Trigonal SrSc2B2O7 from first principles

This crystal was built from BaAl2B2O7 (R32) by replacing Al by Sc, then replacing Ba by Sr.

We optimised the atoms and lattice with plane-wave r2SCAN in VASP, keeping the symmetry. We then ran the hybrid HSE06 (VASP) on the result. For comparison we relaxed it with PBE (Quantum ESPRESSO) and the machine-learned potential MACE-MPA-0.

Computing times, on virtual CPUs of a shared server
Method | k-points | One run
r2SCAN (VASP) | 5×5×5 | not given
PBE (Quantum ESPRESSO) | 5×5×5 | 2.3 min on 8 CPUs
r2SCAN+rVV10 (VASP) | 5×5×5 | not given
HSE06 (VASP) | 3×3×3 | not given
MACE-MPA-0 | n/a | under 1 s on 1 CPU
One run is the wall time to compute the 12-atom cell from scratch, at fixed geometry with those k-points, plus any analysis of its bands, orbitals and charges, which differs between methods.

The crystal is trigonal (R32). Its primitive cell in extended XYZ format, in Å:
12
Lattice="2.5679 4.4476 0 -2.5679 4.4476 0 0 -2.9651 8.7308" pbc="T T T"
B 0 0 7.116
B 0 5.93 1.615
O 0.586 4.683 1.593
O -1.781 2.613 1.593
O 1.195 1.599 1.593
O 0 2.965 4.365
O -1.781 3.317 7.138
O 0.586 1.247 7.138
O 1.195 4.331 7.138
Sc 0 2.965 2.469
Sc 0 2.965 6.262
Sr 0 0 0

Sr has 6 O at 2.55 Å; Sc has 4 O at 1.90 to 2.02 Å; B has 3 O at 1.38 Å.

At 0 K, MACE-MPA-0 finds a vibration that is very soft or unstable.

Band gap (eV): r2SCAN gives 4.92, HSE06 gives 6.01, PBE gives 4.52
Formation energy (eV/atom): r2SCAN gives −3.196, PBE gives −2.971, MACE-MPA-0 gives −3.136
Volume per atom (Å³): r2SCAN gives 16.62, PBE gives 16.78, MACE-MPA-0 gives 16.99
Bulk modulus (GPa): MACE-MPA-0 gives 70
Harmonic-mean electron mass (m_e): r2SCAN gives 0.621, PBE gives 0.628

In r2SCAN the gap is indirect; the valence edge is mainly O p; the conduction edge is mainly O s, Sc d and Sc s.